Relaxed structures: CdSnSbBi

Biaxial strain was applied to CdSnSbBi in the (100) plane. Positive strain is tensile. Indices refer to the conventional cell of the ordered crystal (Pmm2). The atoms and the rest of the lattice relaxed, so that the only stress is the imposed one.

CdSnSbBi (Pmm2), relaxed in LDA (CP2K) (doubtful: it relaxed to a cell whose proportions differ from the given one's by over 8%):
{"group": "Pmm2", "cell": {"a": 4.234, "b": 5.907, "c": 4.36}, "sites": [["Bi", "1c", 0.5, 0, 0.3296], ["Cd", "1a", 0, 0, 0.8288], ["Sb", "1b", 0, 0.5, 0.687], ["Sn", "1d", 0.5, 0.5, 0.1546]]}

CdSnSbBi (Pmm2), -1% biaxial strain in the (100) plane, relaxed in rev-vdW-DF2 (VASP):
{"group": "Pmm2", "cell": {"a": 4.52, "b": 5.506, "c": 4.565}, "sites": [["Bi", "1c", 0.5, 0, 0.3915], ["Cd", "1a", 0, 0, 0.9205], ["Sb", "1b", 0, 0.5, 0.6255], ["Sn", "1d", 0.5, 0.5, 0.0625]]}

CdSnSbBi (Pmm2), -1% biaxial strain in the (100) plane, relaxed in LDA (CP2K) (doubtful: it relaxed to a cell whose proportions differ from the given one's by over 8%):
{"group": "Pmm2", "cell": {"a": 4.28, "b": 5.848, "c": 4.317}, "sites": [["Bi", "1c", 0.5, 0, 0.3378], ["Cd", "1a", 0, 0, 0.838], ["Sb", "1b", 0, 0.5, 0.6784], ["Sn", "1d", 0.5, 0.5, 0.1457]]}

CdSnSbBi (Pmm2), -2% biaxial strain in the (100) plane, relaxed in rev-vdW-DF2 (VASP):
{"group": "Pmm2", "cell": {"a": 4.576, "b": 5.45, "c": 4.519}, "sites": [["Bi", "1c", 0.5, 0, 0.3952], ["Cd", "1a", 0, 0, 0.9285], ["Sb", "1b", 0, 0.5, 0.6203], ["Sn", "1d", 0.5, 0.5, 0.056]]}

CdSnSbBi (Pmm2), -2% biaxial strain in the (100) plane, relaxed in LDA (CP2K) (doubtful: it relaxed to a cell whose proportions differ from the given one's by over 8%):
{"group": "Pmm2", "cell": {"a": 4.323, "b": 5.789, "c": 4.273}, "sites": [["Bi", "1c", 0.5, 0, 0.3454], ["Cd", "1a", 0, 0, 0.8472], ["Sb", "1b", 0, 0.5, 0.67], ["Sn", "1d", 0.5, 0.5, 0.1375]]}

CdSnSbBi (Pmm2), -3% biaxial strain in the (100) plane, relaxed in rev-vdW-DF2 (VASP):
{"group": "Pmm2", "cell": {"a": 4.642, "b": 5.395, "c": 4.473}, "sites": [["Bi", "1c", 0.5, 0, 0.3988], ["Cd", "1a", 0, 0, 0.9371], ["Sb", "1b", 0, 0.5, 0.6154], ["Sn", "1d", 0.5, 0.5, 0.0488]]}

CdSnSbBi (Pmm2), -3% biaxial strain in the (100) plane, relaxed in LDA (CP2K) (doubtful: it relaxed to a cell whose proportions differ from the given one's by over 8%):
{"group": "Pmm2", "cell": {"a": 4.366, "b": 5.73, "c": 4.23}, "sites": [["Bi", "1c", 0.5, 0, 0.3537], ["Cd", "1a", 0, 0, 0.8574], ["Sb", "1b", 0, 0.5, 0.6608], ["Sn", "1d", 0.5, 0.5, 0.1282]]}

CdSnSbBi (Pmm2), -3% biaxial strain in the (100) plane, other dimensions held, relaxed in rev-vdW-DF2 (VASP):
{"group": "Pmm2", "cell": {"a": 4.462, "b": 5.395, "c": 4.473}, "sites": [["Bi", "1c", 0.5, 0, 0.4002], ["Cd", "1a", 0, 0, 0.9281], ["Sb", "1b", 0, 0.5, 0.6134], ["Sn", "1d", 0.5, 0.5, 0.0583]]}

CdSnSbBi (Pmm2), -3% biaxial strain in the (100) plane, other dimensions held, relaxed in LDA (CP2K) (doubtful: it relaxed to a cell whose proportions differ from the given one's by over 8%):
{"group": "Pmm2", "cell": {"a": 4.234, "b": 5.73, "c": 4.23}, "sites": [["Bi", "1c", 0.5, 0, 0.3498], ["Cd", "1a", 0, 0, 0.8529], ["Sb", "1b", 0, 0.5, 0.6624], ["Sn", "1d", 0.5, 0.5, 0.1349]]}
